Relaxed structures: AgAuSn

One point defect at a time was put into AgAuSn: Ag vacancy; Au-on-Sn antisite; Sn interstitial. The perfect cell has 24 atoms. Its lattice was held, and the atoms relaxed.

A neutral Ag vacancy in AgAuSn (F-43m), 24-atom cell, relaxed in r2SCAN:
{"group": "F-43m", "cell": {"a": 12.896}, "sites": [["Ag", "4b", 0, 0, 0.5], ["Ag", "24g", 0.0027, 0.25, 0.25], ["Au", "16e", 0.1211, 0.1211, 0.1211], ["Au", "16e", 0.1252, 0.1252, 0.6252], ["Sn", "4c", 0.25, 0.25, 0.25], ["Sn", "4d", 0.25, 0.25, 0.75], ["Sn", "24f", 0, 0, 0.2499]]}

A neutral Ag vacancy in AgAuSn (F-43m), 24-atom cell, relaxed in PBEsol:
{"group": "F-43m", "cell": {"a": 12.785}, "sites": [["Ag", "4b", 0, 0, 0.5], ["Ag", "24g", 0.0027, 0.25, 0.25], ["Au", "16e", 0.1211, 0.1211, 0.1211], ["Au", "16e", 0.1253, 0.1253, 0.6253], ["Sn", "4c", 0.25, 0.25, 0.25], ["Sn", "4d", 0.25, 0.25, 0.75], ["Sn", "24f", 0, 0, 0.2504]]}

A neutral Au-on-Sn antisite in AgAuSn (F-43m), 24-atom cell, relaxed in r2SCAN:
{"group": "F-43m", "cell": {"a": 12.896}, "sites": [["Ag", "4a", 0, 0, 0], ["Ag", "4b", 0, 0, 0.5], ["Ag", "24g", 0.0068, 0.25, 0.75], ["Au", "4d", 0.25, 0.25, 0.75], ["Au", "16e", 0.1231, 0.1231, 0.6231], ["Au", "16e", 0.1266, 0.1266, 0.1266], ["Sn", "4c", 0.25, 0.25, 0.25], ["Sn", "24f", 0, 0, 0.2473]]}

A neutral Au-on-Sn antisite in AgAuSn (F-43m), 24-atom cell, relaxed in PBEsol:
{"group": "F-43m", "cell": {"a": 12.785}, "sites": [["Ag", "4a", 0, 0, 0], ["Ag", "4b", 0, 0, 0.5], ["Ag", "24g", 0.0062, 0.25, 0.75], ["Au", "4d", 0.25, 0.25, 0.75], ["Au", "16e", 0.1237, 0.1237, 0.6237], ["Au", "16e", 0.1264, 0.1264, 0.1264], ["Sn", "4c", 0.25, 0.25, 0.25], ["Sn", "24f", 0, 0, 0.2478]]}

A neutral Sn interstitial in AgAuSn (F-43m), 24-atom cell, relaxed in r2SCAN:
{"group": "F-43m", "cell": {"a": 12.896}, "sites": [["Ag", "16e", 0.1232, 0.1232, 0.6232], ["Ag", "16e", 0.1291, 0.1291, 0.1291], ["Au", "4c", 0.25, 0.25, 0.25], ["Au", "4d", 0.25, 0.25, 0.75], ["Au", "24f", 0, 0, 0.25], ["Sn", "4a", 0, 0, 0], ["Sn", "16e", 0.1246, 0.1246, 0.3754], ["Sn", "16e", 0.1324, 0.1324, 0.8676]]}

A neutral Sn interstitial in AgAuSn (F-43m), 24-atom cell, relaxed in PBEsol:
{"group": "F-43m", "cell": {"a": 12.785}, "sites": [["Ag", "16e", 0.123, 0.123, 0.623], ["Ag", "16e", 0.129, 0.129, 0.129], ["Au", "4c", 0.25, 0.25, 0.25], ["Au", "4d", 0.25, 0.25, 0.75], ["Au", "24f", 0, 0, 0.2493], ["Sn", "4a", 0, 0, 0], ["Sn", "16e", 0.1244, 0.1244, 0.3756], ["Sn", "16e", 0.1326, 0.1326, 0.8674]]}
